Relaxed structures: MgPb3S3Se

Films of MgPb3S3Se with (010) faces were cut to different thicknesses. Each has the bulk's composition, and bare surfaces. Indices refer to the conventional cell of the ordered crystal (Cm). The in-plane lattice was held at the bulk's, and all atoms relaxed.

MgPb3S3Se (Cm), relaxed in r2SCAN:
{"group": "Cm", "cell": {"a": 13.759, "b": 4.115, "c": 7.262, "beta": 100.72}, "sites": [["Mg", "2a", 0.2442, 0, 0.7552], ["Pb", "2a", 0.0073, 0.5, 0.5083], ["Pb", "2a", 0.2489, 0.5, 0.2457], ["Pb", "2a", 0.496, 0.5, 0.9984], ["S", "2a", 0.1368, 0, 0.4095], ["S", "2a", 0.1377, 0.5, 0.8531], ["S", "2a", 0.3657, 0, 0.0884], ["Se", "2a", 0.3634, 0.5, 0.6413]]}

MgPb3S3Se (Cm), relaxed in r2SCAN+rVV10:
{"group": "Cm", "cell": {"a": 13.673, "b": 4.092, "c": 7.223, "beta": 100.79}, "sites": [["Mg", "2a", 0.2444, 0, 0.7552], ["Pb", "2a", 0.0053, 0.5, 0.5055], ["Pb", "2a", 0.2491, 0.5, 0.2454], ["Pb", "2a", 0.4985, 0.5, 0.9998], ["S", "2a", 0.1359, 0, 0.4084], ["S", "2a", 0.1374, 0.5, 0.8532], ["S", "2a", 0.3666, 0, 0.0904], ["Se", "2a", 0.3629, 0.5, 0.6422]]}

The (010) surface of MgPb3S3Se (Cm), 4.1 Å film, relaxed in HSE06:
16
Lattice="7.2543 -0.0016 0 -2.5309 13.5122 0 0 0 15.0386" pbc="T T F"
Pb 3.587 10.175 6.133
Se 1.249 8.171 6.155
S -1.387 12.095 6.44
Pb -1.219 6.613 6.495
Pb 3.487 0.111 6.588
S 6.383 1.998 7.19
S 3.255 4.736 7.166
Mg -0.09 10.145 7.271
Mg 1.176 3.389 7.767
S 5.118 8.754 7.848
S 1.99 11.493 7.872
Pb 2.222 6.867 8.451
Pb -2.484 13.369 8.543
S -0.122 5.339 8.599
Se 2.515 1.415 8.883
Pb 4.852 3.419 8.905

The (010) surface of MgPb3S3Se (Cm), 4.1 Å film, relaxed in PBEsol:
16
Lattice="7.1659 0.0003 0 -2.4966 13.3561 0 0 0 15.0386" pbc="T T F"
Se 1.231 8.079 6.128
Pb 3.546 10.058 6.124
S -1.362 11.956 6.407
Pb 5.921 6.483 6.523
Pb 3.49 0.164 6.614
S 3.256 4.707 7.136
S 6.265 1.952 7.16
Mg -0.086 10.026 7.276
Mg 1.162 3.348 7.763
S 5.017 8.63 7.878
S 2.008 11.385 7.903
Pb 2.241 6.842 8.425
Pb 4.673 13.161 8.515
S -0.114 5.278 8.632
Se 2.479 1.401 8.91
Pb 4.795 3.38 8.914

The (010) surface of MgPb3S3Se (Cm), 4.1 Å film, relaxed in r2SCAN:
16
Lattice="7.2621 -0.0079 0 -2.5453 13.5206 0 0 0 15.0386" pbc="T T F"
Pb 3.583 10.176 6.124
Se 1.241 8.175 6.163
S -1.397 12.1 6.446
Pb -1.242 6.605 6.491
Pb 3.506 0.12 6.584
S 6.379 1.988 7.185
S 3.264 4.74 7.163
Mg -0.098 10.149 7.279
Mg 1.174 3.389 7.76
S 5.107 8.749 7.854
S 1.991 11.501 7.876
Pb 2.233 6.881 8.455
Pb -2.515 13.365 8.548
S -0.124 5.34 8.593
Se 2.513 1.415 8.876
Pb 4.856 3.416 8.915

The (010) surface of MgPb3S3Se (Cm), 4.1 Å film, relaxed in r2SCAN+rVV10:
16
Lattice="7.2227 -0.0112 0 -2.5378 13.4353 0 0 0 15.0386" pbc="T T F"
Pb 3.56 10.111 6.106
Se 1.23 8.118 6.153
S -1.395 12.029 6.438
Pb 5.969 6.527 6.491
Pb 3.504 0.144 6.587
S 6.33 1.963 7.188
S 3.257 4.715 7.165
Mg -0.103 10.083 7.274
Mg 1.166 3.366 7.765
S 5.061 8.681 7.85
S 1.988 11.433 7.874
Pb 2.235 6.862 8.451
Pb 4.7 13.244 8.548
S -0.126 5.312 8.601
Se 2.499 1.4 8.885
Pb 4.829 3.393 8.933

The (010) surface of MgPb3S3Se (Cm), 6.1 Å film, relaxed in HSE06:
24
Lattice="7.2543 -0.0016 0 -2.5309 13.5122 0 0 0 17.0772" pbc="T T F"
S -0.362 2.232 6.417
Pb 0.8 13.137 6.439
S 3.375 5.027 6.548
Pb 5.601 6.478 6.527
Se 0.917 8.682 6.536
Pb 3.258 10.012 6.579
S -1.246 11.725 6.744
Mg 1.513 3.531 6.904
Pb 0.076 0.143 8.539
Se 2.639 1.544 8.539
Pb 5.343 3.113 8.539
S -0.136 5.24 8.539
Pb 2.166 6.88 8.539
S 4.758 8.431 8.539
Mg -0.195 10.193 8.539
S 2.174 11.694 8.539
Mg 1.513 3.531 10.173
S -1.246 11.725 10.334
S 3.375 5.027 10.529
Se 0.917 8.682 10.541
Pb 3.258 10.012 10.498
Pb 5.601 6.478 10.55
Pb 0.8 13.137 10.638
S -0.362 2.232 10.66

The (010) surface of MgPb3S3Se (Cm), 6.1 Å film, relaxed in PBEsol:
24
Lattice="7.1659 0.0003 0 -2.4966 13.3561 0 0 0 17.0772" pbc="T T F"
S -0.402 2.187 6.426
Pb 0.762 12.955 6.444
Pb 5.675 6.492 6.542
Se 0.903 8.54 6.539
S 3.407 4.954 6.604
Pb 3.262 9.937 6.586
S -1.315 11.551 6.753
Mg 1.469 3.514 6.917
Pb -0.022 0.192 8.539
Se 2.585 1.497 8.539
Pb 5.159 3.142 8.539
S -0.07 5.142 8.539
Pb 2.231 6.765 8.539
S 4.739 8.364 8.539
Mg -0.225 10.039 8.539
S 2.111 11.551 8.539
Mg 1.469 3.514 10.16
S -1.315 11.551 10.324
S 3.407 4.954 10.473
Pb 5.675 6.492 10.535
Se 0.903 8.54 10.538
Pb 3.262 9.937 10.491
Pb 0.762 12.955 10.633
S -0.402 2.187 10.651

The (010) surface of MgPb3S3Se (Cm), 6.1 Å film, relaxed in r2SCAN:
24
Lattice="7.2621 -0.0079 0 -2.5453 13.5206 0 0 0 17.0772" pbc="T T F"
S -0.386 2.222 6.404
Pb 0.806 13.159 6.442
Pb 5.612 6.473 6.521
Se 0.917 8.68 6.535
S 3.375 5.016 6.553
Pb 3.264 10.021 6.566
S -1.249 11.737 6.743
Mg 1.483 3.54 6.905
Pb 0.054 0.139 8.539
Se 2.621 1.559 8.539
Pb 5.318 3.109 8.539
S -0.112 5.222 8.539
Pb 2.175 6.882 8.539
S 4.779 8.435 8.539
Mg -0.214 10.187 8.539
S 2.169 11.695 8.539
Mg 1.483 3.54 10.172
S -1.249 11.737 10.334
S 3.375 5.016 10.524
Se 0.917 8.68 10.542
Pb 3.264 10.021 10.511
Pb 5.612 6.473 10.556
Pb 0.806 13.159 10.635
S -0.386 2.222 10.673

The (010) surface of MgPb3S3Se (Cm), 6.1 Å film, relaxed in r2SCAN+rVV10:
24
Lattice="7.2227 -0.0112 0 -2.5378 13.4353 0 0 0 17.0772" pbc="T T F"
S -0.411 2.201 6.405
Pb 0.797 13.078 6.446
Pb 5.62 6.451 6.519
Se 0.91 8.611 6.535
S 3.371 4.975 6.567
Pb 3.261 9.962 6.564
S -1.262 11.656 6.746
Mg 1.459 3.52 6.904
Pb 0.018 0.147 8.539
Se 2.589 1.543 8.539
Pb 5.244 3.106 8.539
S -0.101 5.183 8.539
Pb 2.19 6.827 8.539
S 4.767 8.389 8.539
Mg -0.221 10.112 8.539
S 2.14 11.608 8.539
Mg 1.459 3.52 10.173
S -1.262 11.656 10.332
S 3.371 4.975 10.511
Se 0.91 8.611 10.542
Pb 3.261 9.962 10.513
Pb 5.62 6.451 10.558
Pb 0.797 13.078 10.631
S -0.411 2.201 10.672

The (010) surface of MgPb3S3Se (Cm), 8.2 Å film, relaxed in HSE06:
32
Lattice="7.2543 -0.0016 0 -2.5309 13.5122 0 0 0 19.1158" pbc="T T F"
Pb -1.108 6.866 6.044
Se 1.255 8.421 6.026
S 3.141 4.464 6.337
Pb 3.724 10.342 6.293
Pb 3.374 0.047 6.694
S 6.362 1.857 6.673
S -1.248 11.887 6.921
Mg 1.079 3.321 7.113
Mg 0.087 9.96 7.798
Pb 2.371 6.593 7.927
S 5.083 8.599 7.866
S -0.128 5.299 7.975
S 2.101 11.623 8.094
Pb 4.798 3.466 8.236
Pb 7.13 0.087 8.632
Se 2.298 1.741 8.865
Se 1.032 8.497 10.251
Pb 5.864 6.844 10.483
Pb 3.532 10.222 10.88
S 3.366 4.867 11.022
S -1.393 12.055 11.141
S 6.349 1.843 11.25
Pb 1.105 13.349 11.189
Mg 1.352 3.204 11.317
Mg -0.186 10.077 12.003
S 0.017 5.131 12.195
Pb 2.109 6.803 12.422
S 5.096 8.613 12.443
Pb 4.99 3.586 12.823
S 1.876 11.22 12.779
Pb 0.158 0.11 13.071
Se 2.52 1.665 13.089

The (010) surface of MgPb3S3Se (Cm), 8.2 Å film, relaxed in PBEsol:
32
Lattice="7.1659 0.0003 0 -2.4966 13.3561 0 0 0 19.1158" pbc="T T F"
Se 1.206 8.331 6.126
Pb -1.148 6.749 6.223
S 3.169 4.459 6.387
Pb 3.617 10.193 6.412
S 6.272 1.832 6.646
Pb 3.379 0.089 6.724
S -1.222 11.737 6.852
Mg 1.092 3.29 7.114
Mg 0.053 9.872 7.901
Pb 2.394 6.531 8.036
S -0.097 5.201 8.129
S 4.966 8.503 8.05
S 2.068 11.537 8.236
Pb 4.773 3.4 8.315
Pb 7.043 0.048 8.589
Se 2.286 1.722 8.869
Se 1.037 8.4 10.246
Pb 5.795 6.726 10.527
Pb 3.525 10.078 10.801
S 3.316 4.859 10.88
S -1.345 11.879 10.987
S 6.214 1.825 11.065
Pb 1.146 13.209 11.08
Mg 1.301 3.194 11.215
Mg -0.156 9.968 12.001
S 0.026 5.059 12.264
Pb 2.131 6.767 12.392
S 5.024 8.51 12.47
Pb 4.865 3.515 12.704
S 1.921 11.137 12.729
Pb 0.1 0.071 12.893
Se 2.455 1.653 12.989

The (010) surface of MgPb3S3Se (Cm), 8.2 Å film, relaxed in r2SCAN:
32
Lattice="7.2621 -0.0079 0 -2.5453 13.5206 0 0 0 19.1158" pbc="T T F"
Pb -1.126 6.86 6.063
Se 1.242 8.426 6.061
S 3.159 4.469 6.345
Pb 3.711 10.351 6.3
Pb 3.37 0.056 6.708
S 6.376 1.848 6.661
S -1.256 11.88 6.96
Mg 1.085 3.325 7.111
S 5.055 8.595 7.887
Mg 0.081 9.953 7.851
S -0.126 5.293 7.995
Pb 2.395 6.6 7.954
S 2.095 11.64 8.115
Pb 4.818 3.456 8.252
Pb 7.116 0.075 8.644
Se 2.284 1.755 8.881
Se 1.011 8.515 10.235
Pb 5.844 6.835 10.472
Pb 3.545 10.217 10.863
S 3.367 4.88 11
S -1.398 12.054 11.12
S 6.328 1.834 11.229
Pb 1.122 13.36 11.162
Mg 1.353 3.193 11.265
Mg -0.187 10.085 12.005
S 0.017 5.12 12.156
Pb 2.098 6.816 12.407
S 5.103 8.608 12.455
Pb 4.984 3.591 12.816
S 1.887 11.229 12.771
Pb 0.146 0.099 13.052
Se 2.514 1.666 13.055

The (010) surface of MgPb3S3Se (Cm), 8.2 Å film, relaxed in r2SCAN+rVV10:
32
Lattice="7.2227 -0.0112 0 -2.5378 13.4353 0 0 0 19.1158" pbc="T T F"
Pb -1.144 6.791 6.125
Se 1.22 8.365 6.107
Pb 3.662 10.276 6.326
S 3.174 4.454 6.375
Pb 3.36 0.075 6.712
S 6.34 1.832 6.655
S -1.258 11.806 6.948
Mg 1.092 3.307 7.112
S 5.002 8.541 7.939
Mg 0.06 9.9 7.886
Pb 2.403 6.563 8.007
S -0.112 5.245 8.055
S 2.07 11.582 8.149
Pb 4.808 3.418 8.294
Pb 7.07 0.06 8.638
Se 2.271 1.744 8.884
Se 1.002 8.461 10.231
Pb 5.801 6.777 10.477
Pb 3.539 10.136 10.822
S 3.338 4.865 10.967
S -1.381 11.962 11.061
Pb 1.134 13.281 11.109
S 6.271 1.823 11.177
Mg 1.329 3.182 11.23
Mg -0.177 10.024 12.003
S 0.011 5.088 12.167
Pb 2.091 6.793 12.404
S 5.071 8.55 12.46
S 1.905 11.172 12.74
Pb 4.931 3.558 12.79
Pb 0.125 0.073 12.99
Se 2.489 1.647 13.009

The (010) surface of MgPb3S3Se (Cm), 10.2 Å film, relaxed in HSE06:
40
Lattice="7.2543 -0.0016 0 -2.5309 13.5122 0 0 0 21.1544" pbc="T T F"
S 3.047 4.715 6.426
Pb 0.859 13.156 6.37
S 6.503 2.004 6.49
Pb -1.061 6.921 6.505
Se 1.007 8.599 6.512
Pb 3.68 10.159 6.479
S -1.254 11.684 6.785
Mg 1.148 3.382 7.043
Pb 4.785 3.403 8.256
Pb 2.424 6.574 8.339
S 2.224 11.607 8.26
Pb 7.154 0.215 8.432
Se 2.555 1.456 8.381
S 4.918 8.607 8.383
S -0.046 5.191 8.505
Mg -0.096 10.165 8.49
S 6.492 2.102 10.577
Mg 0.867 3.87 10.577
S 3.108 4.759 10.577
Pb -1.204 6.904 10.577
Se 0.986 8.634 10.577
Pb 3.636 10.173 10.577
S -1.019 11.551 10.577
Pb 1.013 13.298 10.577
S -0.046 5.191 12.649
Pb 7.154 0.215 12.722
Mg -0.096 10.165 12.664
Se 2.555 1.456 12.773
Pb 2.424 6.574 12.815
S 4.918 8.607 12.772
Pb 4.785 3.403 12.899
S 2.224 11.607 12.895
Mg 1.148 3.382 14.111
S -1.254 11.684 14.37
Pb -1.061 6.921 14.649
Se 1.007 8.599 14.642
S 6.503 2.004 14.665
S 3.047 4.715 14.728
Pb 3.68 10.159 14.676
Pb 0.859 13.156 14.784

The (010) surface of MgPb3S3Se (Cm), 10.2 Å film, relaxed in PBEsol:
40
Lattice="7.1659 0.0003 0 -2.4966 13.3561 0 0 0 21.1544" pbc="T T F"
S 3.039 4.687 6.435
S 6.401 1.919 6.51
Se 0.979 8.519 6.528
Pb 3.619 10.024 6.493
Pb 0.859 13.147 6.488
Pb -1.073 6.773 6.575
S -1.229 11.584 6.798
Mg 1.125 3.344 7.034
Pb 4.764 3.368 8.301
S 2.192 11.501 8.28
Pb 2.396 6.552 8.353
S 4.844 8.49 8.42
Pb 7.06 0.14 8.488
Mg -0.105 10.058 8.515
Se 2.452 1.556 8.567
S -0.016 5.086 8.562
S 6.321 2.075 10.577
Mg 1.058 3.608 10.577
S 3.214 4.803 10.577
Pb -1.252 6.704 10.577
Se 0.979 8.514 10.577
Pb 3.549 10.018 10.577
S -1.012 11.445 10.577
Pb 1.088 13.141 10.577
Se 2.452 1.556 12.587
S -0.016 5.086 12.592
Mg -0.105 10.058 12.639
Pb 7.06 0.14 12.667
S 4.844 8.49 12.735
Pb 2.396 6.552 12.801
Pb 4.764 3.368 12.853
S 2.192 11.501 12.875
Mg 1.125 3.344 14.121
S -1.229 11.584 14.357
S 6.401 1.919 14.645
Pb -1.073 6.773 14.579
Se 0.979 8.519 14.626
S 3.039 4.687 14.72
Pb 3.619 10.024 14.662
Pb 0.859 13.147 14.666

The (010) surface of MgPb3S3Se (Cm), 10.2 Å film, relaxed in r2SCAN:
40
Lattice="7.2621 -0.0079 0 -2.5453 13.5206 0 0 0 21.1544" pbc="T T F"
S 3.035 4.706 6.405
Pb 0.857 13.193 6.372
S 6.498 1.975 6.49
Pb -1.079 6.914 6.508
Se 0.992 8.599 6.51
Pb 3.689 10.161 6.46
S -1.263 11.704 6.789
Mg 1.136 3.372 7.036
S 2.215 11.611 8.24
Pb 4.785 3.404 8.254
Pb 2.432 6.583 8.323
Pb 7.153 0.188 8.45
Se 2.544 1.47 8.404
S 4.918 8.615 8.391
S -0.04 5.185 8.51
Mg -0.1 10.174 8.493
S 6.479 2.11 10.577
Mg 0.878 3.868 10.577
S 3.127 4.771 10.577
Pb -1.227 6.886 10.577
Se 0.987 8.627 10.577
Pb 3.62 10.169 10.577
S -1.007 11.563 10.577
Pb 1.033 13.32 10.577
S -0.04 5.185 12.645
Pb 7.153 0.188 12.704
Mg -0.1 10.174 12.662
Se 2.544 1.47 12.751
Pb 2.432 6.583 12.831
S 4.918 8.615 12.764
Pb 4.785 3.404 12.9
S 2.215 11.611 12.914
Mg 1.136 3.372 14.118
S -1.263 11.704 14.366
Pb -1.079 6.914 14.646
Se 0.992 8.599 14.645
S 6.498 1.975 14.664
S 3.035 4.706 14.749
Pb 3.689 10.161 14.694
Pb 0.857 13.193 14.782

The (010) surface of MgPb3S3Se (Cm), 10.2 Å film, relaxed in r2SCAN+rVV10:
40
Lattice="7.2227 -0.0112 0 -2.5378 13.4353 0 0 0 21.1544" pbc="T T F"
S 3.007 4.671 6.402
Pb 0.85 13.184 6.415
S 6.446 1.91 6.519
Pb -1.087 6.845 6.535
Se 0.969 8.549 6.516
Pb 3.675 10.095 6.459
S -1.26 11.654 6.806
Mg 1.114 3.337 7.039
S 2.193 11.546 8.225
Pb 4.763 3.384 8.28
Pb 2.417 6.557 8.32
S 4.886 8.561 8.413
Pb 7.109 0.145 8.497
Se 2.502 1.499 8.491
S -0.026 5.136 8.534
Mg -0.102 10.115 8.502
S 6.392 2.113 10.577
Mg 0.939 3.778 10.577
S 3.16 4.779 10.577
Pb -1.245 6.799 10.577
Se 0.991 8.558 10.577
Pb 3.581 10.084 10.577
S -0.984 11.497 10.577
Pb 1.075 13.228 10.577
S -0.026 5.136 12.621
Pb 7.109 0.145 12.657
Se 2.502 1.499 12.664
S 4.886 8.561 12.742
Mg -0.102 10.115 12.652
Pb 2.417 6.557 12.834
Pb 4.763 3.384 12.874
S 2.193 11.546 12.929
Mg 1.114 3.337 14.116
S -1.26 11.654 14.349
S 6.446 1.91 14.635
Pb -1.087 6.845 14.619
Se 0.969 8.549 14.638
Pb 3.675 10.095 14.696
Pb 0.85 13.184 14.739
S 3.007 4.671 14.752
